Cubic VWTiRu from first principles

VWTiRu was built from VWMoRu (F-43m) by replacing Mo by Ti.

r2SCAN: meta-GGA DFT (VASP), gave the structure
PBEsol: plane-wave DFT (VASP), relaxed for itself

Computing times, on virtual CPUs of a shared Intel Xeon server
Method | k-points | One run
r2SCAN (VASP) | 10×10×10 | 96 s on 1 CPU
PBEsol (VASP) | 10×10×10 | 47 s on 1 CPU
OFR2 (VASP) | 10×10×10 | 51 s on 1 CPU
HSE06 (VASP) | 8×8×8 | 6.8 min on 16 CPUs
RPA@r2SCAN (VASP) | n/a | 71 min on 8 CPUs
One run is the wall time to compute the 4-atom cell from scratch, at fixed geometry with those k-points, plus any analysis of its bands, orbitals and charges, which differs between methods. HSE06 (VASP) takes its exact exchange from every second k-point along each axis. The RPA's time for a cell covers about twenty starts of its program, on the primitive cell and several k-meshes, which count as one run.

The thermal expansion is from quasi-harmonic theory to first order, for the perfect crystal. Against 74 measured crystals, r2SCAN's mean coefficient was typically 10% off, and one time in ten 30% or more. PBEsol's was no worse, at 9% and 21%. The phonons were computed in supercells, with k-meshes of their own and a smearing of 0.3 eV. The learned potential's expansion is only a rough guide: typically 10% off PBEsol's, and at times a third or more. A metal's electrons add a small part, which the learned potential leaves out. The heat capacity is that of harmonic phonons and any free electrons at the static lattice, with the work of expansion. Against 65 measured crystals, the heat capacity in r2SCAN or PBEsol was typically 1.5% off, and one time in ten 5% or more.

The crystal is cubic (F-43m). Its primitive cell in extended XYZ format, in Å:
4
Lattice="0 3.0738 3.0738 3.0738 0 3.0738 3.0738 3.0738 0" pbc="T T T"
V 0 0 0
Ti 4.611 4.611 4.611
Ru 1.537 1.537 1.537
W 3.074 3.074 3.074

At 0 K, r2SCAN finds no imaginary vibration at the zone centre. The RPA's numerical error is about 5 meV per atom in a crystal with a clear gap and 15 in one without, or at times three times that, so it doesn't resolve smaller differences. In RPA@r2SCAN (VASP), at the r2SCAN geometry, this crystal's formation energy from the elements is −0.103 eV/atom.

Formation energy (eV/atom): r2SCAN gives −0.133, PBEsol gives −0.140
Volume per atom (Å³): r2SCAN gives 14.52, PBEsol gives 14.21
Mean linear thermal expansion coefficient at 300 K (10⁻⁶/K): r2SCAN gives 6.70, PBEsol gives 6.67
Heat capacity at constant pressure at 300 K (J/(K·mol of atoms)): r2SCAN gives 23.5, PBEsol gives 23.5

It has no band gap in r2SCAN, and the states at the Fermi level are mainly V d and Ti d. It has none in HSE06 either.